Monoclinic SnPb5S3Te2Se from first principles

SnPb5S3Te2Se was built from SnGe5S3Te3 (Cm; itself made from GeTe by substitution) by replacing Ge by Pb, then replacing 33.3% of the Te by Se in an ordered pattern.

Method
Structure relaxed by r2SCAN in the program VASP. Also run on that structure: the hybrid HSE06 (VASP). Relaxed separately: PBEsol (VASP).

Computing times, on virtual CPUs of a shared Intel Xeon server
Method | k-points | One run
r2SCAN (VASP) | 6×4×6 | 4.1 min on 8 CPUs
PBEsol (VASP) | 6×4×6 | 2.8 min on 6 CPUs
MGGAC (VASP) | 6×4×6 | 3.5 min on 6 CPUs
mBJ (VASP) | 6×4×6 | 28 min on 2 CPUs
M11 (VASP) | 3×2×3 | 11 min on 16 CPUs
HSE06 (VASP) | 3×2×3 | 5.6 min on 16 CPUs
One run is the wall time to compute the 12-atom cell from scratch, at fixed geometry with those k-points, plus any analysis of its bands, orbitals and charges, which differs between methods.

Spin-orbit coupling is left out of the properties listed below, though the crystal holds Pb and Te. The formation energy's elemental references include the S8 molecule. Optical values are for the mean permittivity over polarisations, from direct transitions, broadened by 0.1 eV or more, and lack excitons, local fields and phonons. They have a k-mesh of their own (8×6×8), which can leave them a few per cent off. For HSE06 they come from the transitions of r2SCAN, all moved by the difference between the direct gaps, which can jump by a few tenths of an eV where that gap changes its k-point or its bands. The onset of absorption is not the band gap. In tests on known crystals, it was typically 23% too low in PBEsol and 8% too low in r2SCAN, but 9% too high with the hybrid HSE06.

Structure
The crystal is monoclinic, Cm (No. 8), with a = 22.878 Å, b = 4.353 Å, c = 7.568 Å, β = 109.1°. Its sites are S 2a (0.9025, 0, 0.221), 2a (0.5904, 0, 0.241), 2a (0.7485, 0, 0.736); Pb 2a (0.0113, 0, 0.048), 2a (0.6692, 0, 0.014), 2a (0.4918, 0, 0.470), 2a (0.8294, 0, 0.510), 2a (0.1772, 0, 0.519); Sn 2a (0.3347, 0, 0.021); Se 2a (0.2496, 0, 0.237); Te 2a (0.4191, 0, 0.753), 2a (0.0764, 0, 0.730).

Properties
Property | r2SCAN | HSE06 | PBEsol
Band gap (eV) | 0.78 | 0.94 | 0.22
Formation energy (eV/atom) | −0.543 | n/a | −0.444
Volume per atom (Å³) | 29.68 | n/a | 28.17
Onset of strong absorption (10 per μm), in eV | 1.56 | 1.68 | 1.09
Reflectance at 589 nm (%) | 52.4 | 49.8 | 61.1

M11 typically makes a semiconductor's gap 4.2 eV too wide. The hybrid M11 in the program VASP disagrees on the band gap, giving 5.57 eV.

Stability
At 0 K, the machine-learned potential PET-OMat-S finds it unstable, with imaginary vibration at the zone centre (down to 37i cm⁻¹).